Relaxed structures: CoNi3Si4

One point defect at a time was put into CoNi3Si4: Ni vacancy (site 2 of 3); Si-on-Ni antisite (site 3 of 3). The perfect cell has 32 atoms. Its lattice was held, and the atoms relaxed.

CoNi3Si4 (Pm), relaxed in PBEsol:
{"group": "Pm", "cell": {"a": 5.14, "b": 3.241, "c": 5.624, "beta": 90.12}, "sites": [["Co", "1a", 0.5076, 0, 0.31], ["Ni", "1a", 0.0091, 0, 0.1885], ["Ni", "1b", 0.4927, 0.5, 0.6904], ["Ni", "1b", 0.9936, 0.5, 0.8099], ["Si", "1a", 0.1841, 0, 0.5766], ["Si", "1a", 0.6777, 0, 0.9252], ["Si", "1b", 0.3241, 0.5, 0.0831], ["Si", "1b", 0.8111, 0.5, 0.4164]]}

A neutral Ni vacancy (site 2 of 3) in CoNi3Si4 (Pm), 32-atom cell, relaxed in PBEsol:
31
Lattice="-5.1339 0 5.618 5.1459 0 5.6291 5.1399 6.4812 0.0056" pbc="T T T"
Ni 2.572 1.552 1.728
Ni 2.511 4.889 1.748
Si 0.982 3.198 2.383
Si 0.949 0 2.466
Si -0.989 1.51 3.329
Si 4.198 1.661 3.297
Si 4.151 4.971 3.335
Co -2.576 0 3.876
Co 2.66 0 3.886
Co 2.614 3.238 3.893
Ni 0.04 3.168 4.559
Ni 5.179 3.313 4.564
Si 1.622 1.568 5.119
Si 6.762 4.913 5.124
Si 1.66 4.857 5.172
Si -1.488 0 5.906
Si 3.487 0 6.03
Si 3.465 3.226 6.063
Si -1.675 3.256 6.057
Ni 5.109 1.614 6.705
Ni -0.029 1.675 6.703
Ni 5.111 4.806 6.709
Ni -0.031 4.867 6.7
Ni 2.517 1.593 7.371
Ni 2.578 4.929 7.352
Si 0.902 0 7.974
Si 0.988 3.283 8.006
Si 4.204 4.82 8.921
Co 2.62 3.244 9.517
Ni 0.058 0 10.169
Si 1.666 1.624 10.796

A neutral Si-on-Ni antisite (site 3 of 3) in CoNi3Si4 (Pm), 32-atom cell, relaxed in PBEsol:
32
Lattice="-5.1339 0 5.618 5.1459 0 5.6291 5.1399 6.4812 0.0056" pbc="T T T"
Ni 2.627 1.62 1.713
Ni 2.535 4.894 1.757
Si 0.973 0.022 2.369
Si 0.973 3.218 2.369
Si -1.02 1.62 3.217
Si 4.226 4.91 3.288
Si 4.112 1.62 3.413
Co 2.636 3.336 3.861
Co 2.615 6.434 3.891
Co 7.776 6.386 3.866
Ni 0.045 0.108 4.594
Ni 0.045 3.132 4.594
Ni 5.201 3.23 4.59
Si 1.809 1.62 5.012
Si 1.61 4.833 5.175
Si 6.75 4.888 5.18
Si -1.715 3.347 6.016
Si 3.425 6.375 6.022
Si 3.487 0.002 6.051
Si 3.487 3.239 6.051
Si -0.011 1.62 6.674
Ni 5.13 1.62 6.688
Ni 5.098 4.821 6.703
Ni -0.042 4.901 6.698
Ni 2.472 1.62 7.315
Ni 2.541 4.828 7.381
Si 0.932 3.327 8.072
Si 6.072 6.395 8.077
Si 4.232 4.812 8.911
Co 2.621 3.288 9.515
Ni 0.067 0.01 10.208
Si 1.717 1.62 10.77
